Crystal record: AlYSc2O6 (P4/mmm)

AlYSc2O6 was built from LaYSc2O6 (P4/mmm; itself made from LaAlO3 by substitution) by replacing La by Al.

Structure relaxed by PBEsol in the program VASP. Relaxed separately: the machine-learned potential MACE-MPA-0.

Computing times, on virtual CPUs of a shared server
Method | k-points | One run
PBEsol (VASP) | 8×8×4 | 3.7 min on 1 CPU
MACE-MPA-0 | n/a | under 1 s on 1 CPU
One run is the wall time to compute the 10-atom cell from scratch, at fixed geometry with those k-points, plus any analysis of its bands, orbitals and charges, which differs between methods.

A machine-learned potential finds that this structure, once disturbed, distorts and gains at least 881 meV per atom. The density of states is a broadened average over interpolated bands, and can be 20% or more from the value at the Fermi level itself.

The crystal is tetragonal (P4/mmm). Its primitive cell in JSON:
{"lattice_angstrom": [[3.9258, 0.0, 0.0], [0.0, 3.9258, 0.0], [0.0, 0.0, 8.1954]], "species": ["O", "O", "O", "O", "O", "O", "Sc", "Sc", "Y", "Al"], "fractional": [[0.5, 0.0, 0.8014], [0.0, 0.5, 0.8014], [0.0, 0.0, 0.0], [0.5, 0.0, 0.1986], [0.0, 0.5, 0.1986], [0.0, 0.0, 0.5], [0.0, 0.0, 0.7512], [0.0, 0.0, 0.2488], [0.5, 0.5, 0.0], [0.5, 0.5, 0.5]]}

At 0 K, MACE-MPA-0 finds it unstable, with imaginary vibration at the zone centre (down to 283i cm⁻¹).

Property | PBEsol | MACE-MPA-0
Formation energy (eV/atom) | −2.483 | −2.567
Volume per atom (Å³) | 12.63 | 13.20
Density of states at E_F (states/eV per atom) | 0.79 | n/a

It has no band gap in PBEsol, and the states at the Fermi level are mainly O p.